Relaxed structures: GaAl4Sb5

Biaxial strain was applied to GaAl4Sb5 in the (100) plane. Positive strain is tensile. Indices refer to the conventional cell of the ordered crystal (Cm). On the cubic axes of the simpler crystal in which Al and Ga aren't told apart, (100) is of the type {211}. The atoms and the rest of the lattice relaxed, so that the only stress is the imposed one.

GaAl4Sb5 (Cm), -2.4% biaxial strain in the (100) plane, relaxed in PBE (VASP):
{"group": "Cm", "cell": {"a": 14.626, "b": 4.305, "c": 10.527, "beta": 118.06}, "sites": [["Al", "2a", 0.0996, 0.5, 0.4009], ["Al", "2a", 0.1989, 0, 0.8003], ["Al", "2a", 0.2991, 0.5, 0.2011], ["Al", "2a", 0.4987, 0.5, 0.0001], ["Ga", "2a", 0.3992, 0, 0.6002], ["Sb", "2a", 0.0004, 0, 0.7489], ["Sb", "2a", 0.1007, 0.5, 0.1491], ["Sb", "2a", 0.2015, 0, 0.5498], ["Sb", "2a", 0.3007, 0.5, 0.9497], ["Sb", "2a", 0.4012, 0, 0.3498]]}

GaAl4Sb5 (Cm), -1.2% biaxial strain in the (100) plane, relaxed in PBE (VASP):
{"group": "Cm", "cell": {"a": 14.613, "b": 4.358, "c": 10.656, "beta": 118.82}, "sites": [["Al", "2a", 0.1, 0.5, 0.4006], ["Al", "2a", 0.1995, 0, 0.8001], ["Al", "2a", 0.2996, 0.5, 0.2008], ["Al", "2a", 0.4993, 0.5, 0.9998], ["Ga", "2a", 0.3996, 0, 0.6001], ["Sb", "2a", 0.0001, 0, 0.7492], ["Sb", "2a", 0.1002, 0.5, 0.1494], ["Sb", "2a", 0.2009, 0, 0.5499], ["Sb", "2a", 0.3002, 0.5, 0.9499], ["Sb", "2a", 0.4006, 0, 0.3501]]}

GaAl4Sb5 (Cm), +1.2% biaxial strain in the (100) plane, relaxed in PBE (VASP):
{"group": "Cm", "cell": {"a": 14.604, "b": 4.464, "c": 10.915, "beta": 120.28}, "sites": [["Al", "2a", 0.0003, 0, 0.9996], ["Al", "2a", 0.1006, 0.5, 0.4], ["Al", "2a", 0.2006, 0, 0.7998], ["Al", "2a", 0.3005, 0.5, 0.2004], ["Ga", "2a", 0.4004, 0, 0.5999], ["Sb", "2a", 0.0994, 0.5, 0.1498], ["Sb", "2a", 0.1996, 0, 0.55], ["Sb", "2a", 0.2994, 0.5, 0.9503], ["Sb", "2a", 0.3996, 0, 0.3504], ["Sb", "2a", 0.4996, 0.5, 0.7498]]}

GaAl4Sb5 (Cm), +2.4% biaxial strain in the (100) plane, relaxed in PBE (VASP):
{"group": "Cm", "cell": {"a": 14.607, "b": 4.517, "c": 11.044, "beta": 120.98}, "sites": [["Al", "2a", 0.0008, 0, 0.9996], ["Al", "2a", 0.1009, 0.5, 0.3998], ["Al", "2a", 0.2011, 0, 0.7997], ["Al", "2a", 0.3009, 0.5, 0.2003], ["Ga", "2a", 0.4007, 0, 0.5999], ["Sb", "2a", 0.099, 0.5, 0.15], ["Sb", "2a", 0.1991, 0, 0.5499], ["Sb", "2a", 0.2991, 0.5, 0.9503], ["Sb", "2a", 0.3991, 0, 0.3505], ["Sb", "2a", 0.4993, 0.5, 0.7501]]}

GaAl4Sb5 (Cm), +2.4% biaxial strain in the (100) plane, other dimensions held, relaxed in PBE (VASP):
{"group": "Cm", "cell": {"a": 14.688, "b": 4.517, "c": 11.044, "beta": 120.14}, "sites": [["Al", "2a", 0.0006, 0, 0.9998], ["Al", "2a", 0.1008, 0.5, 0.4001], ["Al", "2a", 0.2008, 0, 0.7999], ["Al", "2a", 0.3007, 0.5, 0.2004], ["Ga", "2a", 0.4005, 0, 0.6], ["Sb", "2a", 0.0992, 0.5, 0.1498], ["Sb", "2a", 0.1993, 0, 0.5498], ["Sb", "2a", 0.2993, 0.5, 0.9501], ["Sb", "2a", 0.3994, 0, 0.3502], ["Sb", "2a", 0.4995, 0.5, 0.7499]]}
